Relaxed structures: AgAl7

In AgAl7, one Al atom in 28 (next to 2 Ag and 10 Al) was replaced by Zn or Sn. All runs used one cell of 32 atoms, in which the atoms and the lattice relaxed.

AgAl7 (Fm-3m), relaxed in r2SCAN+D3(BJ):
{"group": "Fm-3m", "cell": {"a": 7.969}, "sites": [["Ag", "4a", 0, 0, 0], ["Al", "4b", 0, 0, 0.5], ["Al", "24d", 0, 0.25, 0.25]]}

AgAl7 (Fm-3m), relaxed in HSE06:
{"group": "Fm-3m", "cell": {"a": 8.074}, "sites": [["Ag", "4a", 0, 0, 0], ["Al", "4b", 0, 0, 0.5], ["Al", "24d", 0, 0.25, 0.25]]}

Zn substituting for Al (next to 2 Ag and 10 Al) in AgAl7 (Fm-3m), 1 in 28, relaxed in r2SCAN:
{"group": "Cmmm", "cell": {"a": 11.333, "b": 11.356, "c": 7.998}, "sites": [["Ag", "4g", 0.2494, 0.5, 0], ["Ag", "4j", 0, 0.2491, 0.5], ["Al", "2b", 0, 0.5, 0], ["Al", "2c", 0, 0.5, 0.5], ["Al", "2d", 0, 0, 0.5], ["Al", "4e", 0.25, 0.25, 0], ["Al", "4f", 0.25, 0.25, 0.5], ["Al", "4h", 0.2496, 0.5, 0.5], ["Al", "4i", 0, 0.2493, 0], ["Al", "16r", 0.1247, 0.375, 0.2502], ["Al", "16r", 0.1249, 0.1244, 0.2486], ["Zn", "2a", 0, 0, 0]]}

Zn substituting for Al (next to 2 Ag and 10 Al) in AgAl7 (Fm-3m), 1 in 28, relaxed in PBEsol:
{"group": "Cmmm", "cell": {"a": 11.354, "b": 11.375, "c": 8.008}, "sites": [["Ag", "4g", 0.2494, 0.5, 0], ["Ag", "4j", 0, 0.2487, 0.5], ["Al", "2b", 0, 0.5, 0], ["Al", "2c", 0, 0.5, 0.5], ["Al", "2d", 0, 0, 0.5], ["Al", "4e", 0.25, 0.25, 0], ["Al", "4f", 0.25, 0.25, 0.5], ["Al", "4h", 0.2497, 0.5, 0.5], ["Al", "4i", 0, 0.249, 0], ["Al", "16r", 0.1248, 0.3748, 0.2502], ["Al", "16r", 0.1249, 0.1242, 0.2482], ["Zn", "2a", 0, 0, 0]]}

Zn substituting for Al (next to 2 Ag and 10 Al) in AgAl7 (Fm-3m), 1 in 28, relaxed in r2SCAN+D3(BJ):
{"group": "Cmmm", "cell": {"a": 11.265, "b": 11.281, "c": 7.947}, "sites": [["Ag", "4g", 0.2496, 0.5, 0], ["Ag", "4j", 0, 0.2492, 0.5], ["Al", "2b", 0, 0.5, 0], ["Al", "2c", 0, 0.5, 0.5], ["Al", "2d", 0, 0, 0.5], ["Al", "4e", 0.25, 0.25, 0], ["Al", "4f", 0.25, 0.25, 0.5], ["Al", "4h", 0.2496, 0.5, 0.5], ["Al", "4i", 0, 0.2494, 0], ["Al", "16r", 0.1248, 0.375, 0.25], ["Al", "16r", 0.1249, 0.1245, 0.2487], ["Zn", "2a", 0, 0, 0]]}

Zn substituting for Al (next to 2 Ag and 10 Al) in AgAl7 (Fm-3m), 1 in 28, relaxed in HSE06:
{"group": "Cmmm", "cell": {"a": 11.409, "b": 11.447, "c": 8.051}, "sites": [["Ag", "4g", 0.2498, 0.5, 0], ["Ag", "4j", 0, 0.2491, 0.5], ["Al", "2b", 0, 0.5, 0], ["Al", "2c", 0, 0.5, 0.5], ["Al", "2d", 0, 0, 0.5], ["Al", "4e", 0.25, 0.25, 0], ["Al", "4f", 0.25, 0.25, 0.5], ["Al", "4h", 0.2495, 0.5, 0.5], ["Al", "4i", 0, 0.2497, 0], ["Al", "16r", 0.1248, 0.3751, 0.2502], ["Al", "16r", 0.125, 0.1248, 0.249], ["Zn", "2a", 0, 0, 0]]}

Sn substituting for Al (next to 2 Ag and 10 Al) in AgAl7 (Fm-3m), 1 in 28, relaxed in r2SCAN:
{"group": "Cmmm", "cell": {"a": 11.416, "b": 11.417, "c": 8.081}, "sites": [["Ag", "4h", 0.2478, 0, 0.5], ["Ag", "4i", 0, 0.2405, 0], ["Al", "2a", 0, 0, 0], ["Al", "2c", 0, 0.5, 0.5], ["Al", "2d", 0, 0, 0.5], ["Al", "4e", 0.25, 0.25, 0], ["Al", "4f", 0.25, 0.25, 0.5], ["Al", "4g", 0.2442, 0, 0], ["Al", "4j", 0, 0.2491, 0.5], ["Al", "16r", 0.1244, 0.1246, 0.2512], ["Al", "16r", 0.1282, 0.3717, 0.257], ["Sn", "2b", 0, 0.5, 0]]}

Sn substituting for Al (next to 2 Ag and 10 Al) in AgAl7 (Fm-3m), 1 in 28, relaxed in PBEsol:
{"group": "Cmmm", "cell": {"a": 11.438, "b": 11.442, "c": 8.09}, "sites": [["Ag", "4h", 0.2479, 0, 0.5], ["Ag", "4i", 0, 0.2406, 0], ["Al", "2a", 0, 0, 0], ["Al", "2c", 0, 0.5, 0.5], ["Al", "2d", 0, 0, 0.5], ["Al", "4e", 0.25, 0.25, 0], ["Al", "4f", 0.25, 0.25, 0.5], ["Al", "4g", 0.2445, 0, 0], ["Al", "4j", 0, 0.249, 0.5], ["Al", "16r", 0.1244, 0.1245, 0.2511], ["Al", "16r", 0.1281, 0.3718, 0.2568], ["Sn", "2b", 0, 0.5, 0]]}

Sn substituting for Al (next to 2 Ag and 10 Al) in AgAl7 (Fm-3m), 1 in 28, relaxed in r2SCAN+D3(BJ):
{"group": "Cmmm", "cell": {"a": 11.34, "b": 11.351, "c": 8.026}, "sites": [["Ag", "4h", 0.2482, 0, 0.5], ["Ag", "4i", 0, 0.2407, 0], ["Al", "2a", 0, 0, 0], ["Al", "2c", 0, 0.5, 0.5], ["Al", "2d", 0, 0, 0.5], ["Al", "4e", 0.25, 0.25, 0], ["Al", "4f", 0.25, 0.25, 0.5], ["Al", "4g", 0.2445, 0, 0], ["Al", "4j", 0, 0.2488, 0.5], ["Al", "16r", 0.1245, 0.1245, 0.2512], ["Al", "16r", 0.128, 0.3716, 0.2569], ["Sn", "2b", 0, 0.5, 0]]}

Sn substituting for Al (next to 2 Ag and 10 Al) in AgAl7 (Fm-3m), 1 in 28, relaxed in HSE06:
{"group": "Cmmm", "cell": {"a": 11.496, "b": 11.5, "c": 8.137}, "sites": [["Ag", "4h", 0.2482, 0, 0.5], ["Ag", "4i", 0, 0.2407, 0], ["Al", "2a", 0, 0, 0], ["Al", "2c", 0, 0.5, 0.5], ["Al", "2d", 0, 0, 0.5], ["Al", "4e", 0.25, 0.25, 0], ["Al", "4f", 0.25, 0.25, 0.5], ["Al", "4g", 0.2442, 0, 0], ["Al", "4j", 0, 0.249, 0.5], ["Al", "16r", 0.1245, 0.1246, 0.2512], ["Al", "16r", 0.1281, 0.3716, 0.2569], ["Sn", "2b", 0, 0.5, 0]]}
